Relaxed structures: AgInTe2

In AgInTe2, one Ag atom in 8 was replaced by Cd or Au. All runs used one cell of 32 atoms, in which the atoms and the lattice relaxed.

Cd substituting for Ag in AgInTe2 (I-42d), 1 in 8, relaxed in r2SCAN (VASP):
{"group": "I-4", "cell": {"a": 9.249, "c": 25.894}, "sites": [["Ag", "2a", 0, 0, 0], ["Ag", "2c", 0, 0.5, 0.25], ["Ag", "2d", 0, 0.5, 0.75], ["Ag", "8g", 0.2476, 0.7495, 0.8746], ["Cd", "2b", 0, 0, 0.5], ["In", "4e", 0, 0, 0.2492], ["In", "4f", 0, 0.5, 0.5023], ["In", "8g", 0.2454, 0.2518, 0.873], ["Te", "8g", 0.0003, 0.7487, 0.4358], ["Te", "8g", 0.0017, 0.7545, 0.9371], ["Te", "8g", 0.0023, 0.2539, 0.1874], ["Te", "8g", 0.0039, 0.2523, 0.6882]]}

Cd substituting for Ag in AgInTe2 (I-42d), 1 in 8, relaxed in PBEsol (VASP):
{"group": "I-4", "cell": {"a": 9.137, "c": 25.705}, "sites": [["Ag", "2a", 0, 0, 0], ["Ag", "2c", 0, 0.5, 0.25], ["Ag", "2d", 0, 0.5, 0.75], ["Ag", "8g", 0.2477, 0.7491, 0.8745], ["Cd", "2b", 0, 0, 0.5], ["In", "4e", 0, 0, 0.2492], ["In", "4f", 0, 0.5, 0.5029], ["In", "8g", 0.2456, 0.2515, 0.873], ["Te", "8g", 0.0035, 0.749, 0.4356], ["Te", "8g", 0.0046, 0.7577, 0.937], ["Te", "8g", 0.0054, 0.2565, 0.1874], ["Te", "8g", 0.0064, 0.2549, 0.6883]]}

Cd substituting for Ag in AgInTe2 (I-42d), 1 in 8, relaxed in SOGGA (VASP):
{"group": "I-4", "cell": {"a": 9.097, "c": 25.581}, "sites": [["Ag", "2a", 0, 0, 0], ["Ag", "2c", 0, 0.5, 0.25], ["Ag", "2d", 0, 0.5, 0.75], ["Ag", "8g", 0.2479, 0.749, 0.8746], ["Cd", "2b", 0, 0, 0.5], ["In", "4e", 0, 0, 0.2491], ["In", "4f", 0, 0.5, 0.5031], ["In", "8g", 0.2457, 0.2515, 0.8729], ["Te", "8g", 0.0037, 0.7488, 0.4356], ["Te", "8g", 0.0048, 0.7583, 0.9369], ["Te", "8g", 0.0059, 0.2567, 0.1874], ["Te", "8g", 0.0069, 0.2551, 0.6883]]}

Au substituting for Ag in AgInTe2 (I-42d), 1 in 8, relaxed in r2SCAN (VASP):
{"group": "I-4", "cell": {"a": 9.206, "c": 25.657}, "sites": [["Ag", "2a", 0, 0, 0], ["Ag", "2c", 0, 0.5, 0.25], ["Ag", "2d", 0, 0.5, 0.75], ["Ag", "8g", 0.2498, 0.25, 0.6249], ["Au", "2b", 0, 0, 0.5], ["In", "4e", 0, 0, 0.2494], ["In", "4f", 0, 0.5, 0.5001], ["In", "8g", 0.2485, 0.2486, 0.3754], ["Te", "8g", 0.0012, 0.7517, 0.9374], ["Te", "8g", 0.0012, 0.2525, 0.187], ["Te", "8g", 0.0021, 0.2513, 0.6877], ["Te", "8g", 0.0032, 0.7551, 0.4384]]}

Au substituting for Ag in AgInTe2 (I-42d), 1 in 8, relaxed in PBEsol (VASP):
{"group": "I-4", "cell": {"a": 9.102, "c": 25.481}, "sites": [["Ag", "2a", 0, 0, 0], ["Ag", "2c", 0, 0.5, 0.25], ["Ag", "2d", 0, 0.5, 0.75], ["Ag", "8g", 0.2495, 0.7498, 0.875], ["Au", "2b", 0, 0, 0.5], ["In", "4e", 0, 0, 0.2496], ["In", "4f", 0, 0.5, 0.5], ["In", "8g", 0.2487, 0.249, 0.3753], ["Te", "8g", 0.0037, 0.7543, 0.9375], ["Te", "8g", 0.0041, 0.255, 0.1872], ["Te", "8g", 0.0046, 0.2541, 0.6876], ["Te", "8g", 0.0059, 0.757, 0.4381]]}

Au substituting for Ag in AgInTe2 (I-42d), 1 in 8, relaxed in SOGGA (VASP):
{"group": "I-4", "cell": {"a": 9.057, "c": 25.374}, "sites": [["Ag", "2a", 0, 0, 0], ["Ag", "2c", 0, 0.5, 0.25], ["Ag", "2d", 0, 0.5, 0.75], ["Ag", "8g", 0.2494, 0.7498, 0.875], ["Au", "2b", 0, 0, 0.5], ["In", "4e", 0, 0, 0.2496], ["In", "4f", 0, 0.5, 0], ["In", "8g", 0.2487, 0.2491, 0.3753], ["Te", "8g", 0.0041, 0.7546, 0.9375], ["Te", "8g", 0.0043, 0.2553, 0.1872], ["Te", "8g", 0.0048, 0.2544, 0.6877], ["Te", "8g", 0.0063, 0.7572, 0.4381]]}
